Relaxed structures: TiMo3CN

In TiMo3CN, every Ti atom was replaced by Zr, Nb or Ru. Each began in the structure of TiMo3CN, and the atoms and the lattice relaxed within its symmetry.

TiMo3CN (Imm2), relaxed in r2SCAN:
{"group": "Imm2", "cell": {"a": 4.248, "b": 4.276, "c": 7.992}, "sites": [["C", "2a", 0, 0, 0.5025], ["Mo", "2a", 0, 0, 0.7662], ["Mo", "2b", 0, 0.5, 0.0065], ["Mo", "2b", 0, 0.5, 0.485], ["N", "2b", 0, 0.5, 0.7489], ["Ti", "2a", 0, 0, 0.2409]]}

TiMo3CN (Imm2), relaxed in PBEsol:
{"group": "Imm2", "cell": {"a": 4.221, "b": 4.239, "c": 7.98}, "sites": [["C", "2a", 0, 0, 0.5015], ["Mo", "2a", 0, 0, 0.763], ["Mo", "2b", 0, 0.5, 0.0049], ["Mo", "2b", 0, 0.5, 0.4887], ["N", "2b", 0, 0.5, 0.7495], ["Ti", "2a", 0, 0, 0.2424]]}

ZrMo3CN (Imm2), relaxed in PBEsol:
{"group": "Imm2", "cell": {"a": 4.276, "b": 4.361, "c": 8.174}, "sites": [["C", "2a", 0, 0, 0.4908], ["Mo", "2a", 0, 0, 0.2337], ["Mo", "2b", 0, 0.5, 0.0109], ["Mo", "2b", 0, 0.5, 0.5008], ["N", "2b", 0, 0.5, 0.7516], ["Zr", "2a", 0, 0, 0.7622]]}

NbMo3CN (Imm2), relaxed in PBEsol:
{"group": "Imm2", "cell": {"a": 4.26, "b": 4.286, "c": 8.016}, "sites": [["C", "2a", 0, 0, 0.4945], ["Mo", "2a", 0, 0, 0.2366], ["Mo", "2b", 0, 0.5, 0.0143], ["Mo", "2b", 0, 0.5, 0.4933], ["N", "2b", 0, 0.5, 0.7519], ["Nb", "2a", 0, 0, 0.7594]]}

RuMo3CN (Imm2), relaxed in PBEsol:
{"group": "Imm2", "cell": {"a": 4.182, "b": 4.186, "c": 8.122}, "sites": [["C", "2a", 0, 0, 0.5097], ["Mo", "2a", 0, 0, 0.7667], ["Mo", "2b", 0, 0.5, 0.4872], ["Mo", "2b", 0, 0.5, 0.9909], ["N", "2b", 0, 0.5, 0.7407], ["Ru", "2a", 0, 0, 0.2548]]}

RuMo3CN (Imm2), held on the lattice of TiMo3CN, relaxed in r2SCAN:
{"group": "Imm2", "cell": {"a": 4.248, "b": 4.276, "c": 7.993}, "sites": [["C", "2a", 0, 0, 0.5084], ["Mo", "2a", 0, 0, 0.769], ["Mo", "2b", 0, 0.5, 0.4859], ["Mo", "2b", 0, 0.5, 0.9943], ["N", "2b", 0, 0.5, 0.7423], ["Ru", "2a", 0, 0, 0.2502]]}

RuMo3CN (Imm2), held on the lattice of TiMo3CN, relaxed in PBEsol:
{"group": "Imm2", "cell": {"a": 4.221, "b": 4.239, "c": 7.98}, "sites": [["C", "2a", 0, 0, 0.5067], ["Mo", "2a", 0, 0, 0.7653], ["Mo", "2b", 0, 0.5, 0.4892], ["Mo", "2b", 0, 0.5, 0.995], ["N", "2b", 0, 0.5, 0.7435], ["Ru", "2a", 0, 0, 0.2503]]}
